Relaxed structures: BaCaMn2Bi4

Biaxial strain was applied to BaCaMn2Bi4 in the (100) plane. Positive strain is tensile. Indices refer to the conventional cell of the ordered crystal (P4mm). The atoms and the rest of the lattice relaxed, so that the only stress is the imposed one.

BaCaMn2Bi4 (P4mm), -2% biaxial strain in the (100) plane, spin-polarized, not the ground state, relaxed in PBEsol (VASP):
{"group": "Pmm2", "cell": {"a": 4.456, "b": 4.621, "c": 10.776}, "sites": [["Ba", "1d", 0.5, 0.5, 0.7382], ["Bi", "1a", 0, 0, 0.8694], ["Bi", "1b", 0, 0.5, 0.4739], ["Bi", "1c", 0.5, 0, 0.4814], ["Bi", "1d", 0.5, 0.5, 0.1613], ["Ca", "1a", 0, 0, 0.2466], ["Mn", "1b", 0, 0.5, 0.0112], ["Mn", "1c", 0.5, 0, 0.0181]]}

BaCaMn2Bi4 (P4mm), -1% biaxial strain in the (100) plane, spin-polarized, not the ground state, relaxed in PBEsol (VASP):
{"group": "Pmm2", "cell": {"a": 4.501, "b": 4.583, "c": 10.886}, "sites": [["Ba", "1d", 0.5, 0.5, 0.7373], ["Bi", "1a", 0, 0, 0.8705], ["Bi", "1b", 0, 0.5, 0.4753], ["Bi", "1c", 0.5, 0, 0.4793], ["Bi", "1d", 0.5, 0.5, 0.1608], ["Ca", "1a", 0, 0, 0.247], ["Mn", "1b", 0, 0.5, 0.0133], ["Mn", "1c", 0.5, 0, 0.0166]]}

BaCaMn2Bi4 (P4mm), +1% biaxial strain in the (100) plane, spin-polarized, not the ground state, relaxed in PBEsol (VASP):
{"group": "Pmm2", "cell": {"a": 4.511, "b": 4.592, "c": 11.106}, "sites": [["Ba", "1d", 0.5, 0.5, 0.2649], ["Bi", "1a", 0, 0, 0.1278], ["Bi", "1b", 0, 0.5, 0.5252], ["Bi", "1c", 0.5, 0, 0.5213], ["Bi", "1d", 0.5, 0.5, 0.84], ["Ca", "1a", 0, 0, 0.7514], ["Mn", "1b", 0, 0.5, 0.9864], ["Mn", "1c", 0.5, 0, 0.983]]}

BaCaMn2Bi4 (P4mm), +2% biaxial strain in the (100) plane, spin-polarized, not the ground state, relaxed in PBEsol (VASP):
{"group": "Pmm2", "cell": {"a": 4.475, "b": 4.637, "c": 11.216}, "sites": [["Ba", "1d", 0.5, 0.5, 0.2659], ["Bi", "1a", 0, 0, 0.1272], ["Bi", "1b", 0, 0.5, 0.5274], ["Bi", "1c", 0.5, 0, 0.5195], ["Bi", "1d", 0.5, 0.5, 0.8404], ["Ca", "1a", 0, 0, 0.7504], ["Mn", "1b", 0, 0.5, 0.988], ["Mn", "1c", 0.5, 0, 0.9812]]}

BaCaMn2Bi4 (P4mm), +2% biaxial strain in the (100) plane, other dimensions held, spin-polarized, not the ground state, relaxed in PBEsol (VASP):
{"group": "Pmm2", "cell": {"a": 4.546, "b": 4.637, "c": 11.216}, "sites": [["Ba", "1d", 0.5, 0.5, 0.2651], ["Bi", "1a", 0, 0, 0.1263], ["Bi", "1b", 0, 0.5, 0.5255], ["Bi", "1c", 0.5, 0, 0.5215], ["Bi", "1d", 0.5, 0.5, 0.8416], ["Ca", "1a", 0, 0, 0.7509], ["Mn", "1b", 0, 0.5, 0.9865], ["Mn", "1c", 0.5, 0, 0.9826]]}
